Relaxed structures: Hf5S6Se4

Sheets with different numbers of layers were taken from layered Hf5S6Se4, stacked as in the bulk. Each sheet stands free in vacuum, and its atoms and in-plane lattice relaxed.

Hf5S6Se4 (C2/m), relaxed in r2SCAN+D3(BJ):
{"group": "C2/m", "cell": {"a": 13.588, "b": 3.68, "c": 14.176, "beta": 91.77}, "sites": [["Hf", "2c", 0, 0, 0.5], ["Hf", "4i", 0.1014, 0.5, 0.3004], ["Hf", "4i", 0.1988, 0, 0.1022], ["S", "4i", 0.0735, 0.5, 0.1216], ["S", "4i", 0.1275, 0.5, 0.478], ["S", "4i", 0.2269, 0, 0.2809], ["Se", "4i", 0.04, 0, 0.6846], ["Se", "4i", 0.1605, 0, 0.9168]]}

Hf5S6Se4 (C2/m), relaxed in rVV10:
{"group": "C2/m", "cell": {"a": 13.579, "b": 3.72, "c": 14.298, "beta": 92.37}, "sites": [["Hf", "2c", 0, 0, 0.5], ["Hf", "4i", 0.1026, 0.5, 0.3011], ["Hf", "4i", 0.1988, 0, 0.1022], ["S", "4i", 0.0724, 0.5, 0.1214], ["S", "4i", 0.1293, 0.5, 0.4792], ["S", "4i", 0.2292, 0, 0.2819], ["Se", "4i", 0.0417, 0, 0.6856], ["Se", "4i", 0.1578, 0, 0.916]]}

Hf5S6Se4 (C2/m), relaxed in r2SCAN+rVV10:
{"group": "C2/m", "cell": {"a": 13.592, "b": 3.681, "c": 14.177, "beta": 91.78}, "sites": [["Hf", "2c", 0, 0, 0.5], ["Hf", "4i", 0.1013, 0.5, 0.3003], ["Hf", "4i", 0.1988, 0, 0.1022], ["S", "4i", 0.0734, 0.5, 0.1215], ["S", "4i", 0.1276, 0.5, 0.4781], ["S", "4i", 0.227, 0, 0.281], ["Se", "4i", 0.0401, 0, 0.6846], ["Se", "4i", 0.1604, 0, 0.9167]]}

A sheet of Hf5S6Se4 (C2/m), 1 layer, relaxed in r2SCAN+D3(BJ):
15
Lattice="16.0358 -0.0021 0 -0.425 3.6693 0 0 0 16.2432" pbc="T T F"
Se 2.084 0.241 6.54
Se 11.333 3.172 6.478
S 8.371 0.97 6.74
S 14.747 1.708 6.687
S 5.065 2.446 6.754
Hf 12.628 1.463 8.083
Hf 9.246 2.93 8.122
Hf 15.542 3.659 8.093
Hf 6.288 0.728 8.16
Hf 2.949 2.201 8.15
S 10.545 1.221 9.503
S 13.426 3.414 9.489
S 4.169 0.483 9.557
Se 0.796 1.951 9.703
Se 7.158 2.688 9.765

A sheet of Hf5S6Se4 (C2/m), 1 layer, relaxed in rVV10:
15
Lattice="16.1849 -0.0034 0 -0.4292 3.706 0 0 0 16.2432" pbc="T T F"
Se 11.439 3.203 6.449
Se 2.103 0.244 6.51
S 8.451 0.979 6.722
S 14.884 1.724 6.672
S 5.112 2.47 6.736
Hf 12.745 1.476 8.091
Hf 9.331 2.959 8.122
Hf 15.687 3.695 8.088
Hf 6.347 0.735 8.152
Hf 2.976 2.222 8.155
S 10.641 1.232 9.521
S 13.55 3.447 9.507
S 4.208 0.487 9.572
Se 0.805 1.971 9.734
Se 7.224 2.714 9.794

A sheet of Hf5S6Se4 (C2/m), 2 layers, relaxed in r2SCAN+D3(BJ):
30
Lattice="16.022 -0.0019 0 -0.4246 3.6658 0 0 0 22.2989" pbc="T T F"
Se 2.079 0.241 6.512
Se 11.341 3.171 6.505
S 8.394 0.972 6.739
S 14.729 1.706 6.695
S 5.075 2.445 6.717
Hf 6.293 0.729 8.129
Hf 12.626 1.462 8.118
Hf 2.959 2.2 8.112
Hf 9.251 2.929 8.137
Hf 15.539 3.657 8.087
S 4.173 0.483 9.523
S 10.539 1.221 9.533
S 13.436 3.414 9.512
Se 0.824 1.953 9.681
Se 7.145 2.685 9.742
Se 14.633 1.695 12.557
Se 4.932 2.429 12.618
S 2.008 0.233 12.776
S 8.342 0.966 12.787
S 11.239 3.159 12.765
Hf 6.239 0.723 14.212
Hf 12.527 1.451 14.162
Hf 2.797 2.181 14.187
Hf 9.152 2.917 14.181
Hf 15.485 3.651 14.17
S 0.681 1.936 15.581
S 7.049 2.674 15.604
S 13.384 3.408 15.56
Se 4.101 0.475 15.787
Se 10.437 1.209 15.794

A sheet of Hf5S6Se4 (C2/m), 2 layers, relaxed in rVV10:
30
Lattice="16.181 -0.0031 0 -0.429 3.7045 0 0 0 22.2989" pbc="T T F"
Se 2.096 0.243 6.487
Se 11.454 3.204 6.492
S 8.483 0.982 6.732
S 14.871 1.722 6.692
S 5.125 2.471 6.703
Hf 6.356 0.736 8.123
Hf 12.748 1.476 8.143
Hf 2.987 2.223 8.12
Hf 9.342 2.959 8.15
Hf 15.692 3.694 8.091
S 4.214 0.488 9.543
S 13.57 3.449 9.546
S 10.64 1.232 9.569
Se 0.835 1.974 9.72
Se 7.211 2.712 9.777
Se 14.783 1.712 12.522
Se 4.978 2.454 12.579
S 11.354 3.192 12.73
S 2.028 0.235 12.756
S 8.424 0.976 12.753
Hf 12.652 1.465 14.149
Hf 6.302 0.73 14.208
Hf 2.826 2.204 14.179
Hf 9.246 2.948 14.156
Hf 15.638 3.688 14.176
S 0.688 1.957 15.596
S 7.123 2.702 15.607
S 13.511 3.442 15.567
Se 4.146 0.48 15.812
Se 10.54 1.221 15.807

A sheet of Hf5S6Se4 (C2/m), 2 layers, relaxed in r2SCAN+rVV10:
30
Lattice="16.0136 -0.0022 0 -0.4244 3.6645 0 0 0 22.2989" pbc="T T F"
Se 2.083 0.241 6.511
Se 11.336 3.17 6.501
S 8.391 0.972 6.737
S 14.724 1.705 6.689
S 5.075 2.445 6.718
Hf 6.292 0.729 8.13
Hf 12.622 1.462 8.113
Hf 2.96 2.2 8.113
Hf 9.248 2.928 8.134
Hf 15.533 3.656 8.084
S 4.173 0.483 9.526
S 10.537 1.22 9.532
S 13.431 3.412 9.51
Se 0.823 1.952 9.681
Se 7.145 2.684 9.744
Se 14.622 1.693 12.555
Se 4.93 2.428 12.618
S 2.005 0.232 12.773
S 8.335 0.965 12.789
S 11.23 3.157 12.767
Hf 6.234 0.722 14.215
Hf 12.518 1.45 14.165
Hf 2.793 2.18 14.186
Hf 9.145 2.916 14.186
Hf 15.475 3.649 14.169
S 0.678 1.935 15.581
S 7.042 2.672 15.61
S 13.376 3.406 15.562
Se 4.095 0.474 15.787
Se 10.43 1.208 15.798
